Crystal record: Pb6STeSe4 (Cm)

Pb6STeSe4 was modelled from Pb6STe5 (C2/m; itself made from PbTe by substitution) by replacing 80% of the Te by Se in an ordered pattern.

How was it computed?
Structure relaxed by HSE06 in the program VASP. Relaxed separately: r2SCAN (VASP) and the machine-learned potential MACE-MPA-0.

Computing times, on virtual CPUs of a shared Intel Xeon server
Method | k-points | One run
HSE06 (VASP) | 3×2×3 | 5.8 min on 16 CPUs
r2SCAN (VASP) | 5×3×5 | 4.3 min on 4 CPUs
mTASK (VASP) | 5×3×5 | 5.8 min on 2 CPUs
MACE-MPA-0 | n/a | under 1 s on 1 CPU
One run is the wall time to compute the 12-atom cell from scratch, at fixed geometry with those k-points, plus any analysis of its bands, orbitals and charges, which differs between methods. Semilocal runs correct the energies, forces and stresses of HSE06 (VASP) for a coarse k-mesh, and a single run's time leaves them out.

Spin-orbit coupling is left out of the properties listed below, though the crystal holds Pb and Te. The formation energy's elemental references include the S8 molecule. The HSE06 k-mesh is coarse, which can put its gap about 0.1 eV off.

What does the calculation predict?
Band gap (eV): HSE06 gives 0.89, r2SCAN gives 0.75
Formation energy (eV/atom): HSE06 gives −0.570, r2SCAN gives −0.643, MACE-MPA-0 gives −0.538
Volume per atom (Å³): HSE06 gives 29.69, r2SCAN gives 29.84, MACE-MPA-0 gives 30.58
Bulk modulus (GPa): MACE-MPA-0 gives 43

In HSE06 the gap is direct. mTASK in the program VASP disagrees on the band gap, giving 1.53 eV. PBEsol in the program GPAW disagrees on the band gap, giving 0.20 eV.

What is known of its stability?
At 0 K, MACE-MPA-0 finds no imaginary vibration in a supercell of 24 atoms. Its HSE06 energy of mixing from Pb6STe5 and Pb6SSe5 in the C2/m structure is +4 meV/atom.

Where are the atoms?
The crystal is monoclinic (Cm). Its primitive cell in extended XYZ format, in Å:
12
Lattice="0 0 -4.3778 0.0057 -7.5816 0 -10.737 3.7976 2.1889" pbc="T T T"
S -10.628 -3.793 -2.189
Se -3.568 1.247 -2.189
Se -7.23 2.521 0
Se -0.005 -3.808 -2.189
Se -7.166 -1.271 -2.189
Te -3.515 -2.528 0
Pb -1.738 -5.158 0
Pb -5.479 -3.817 -2.189
Pb -8.979 -2.52 0
Pb -1.628 -1.141 -2.189
Pb -5.428 0.054 0
Pb -9.027 1.302 -2.189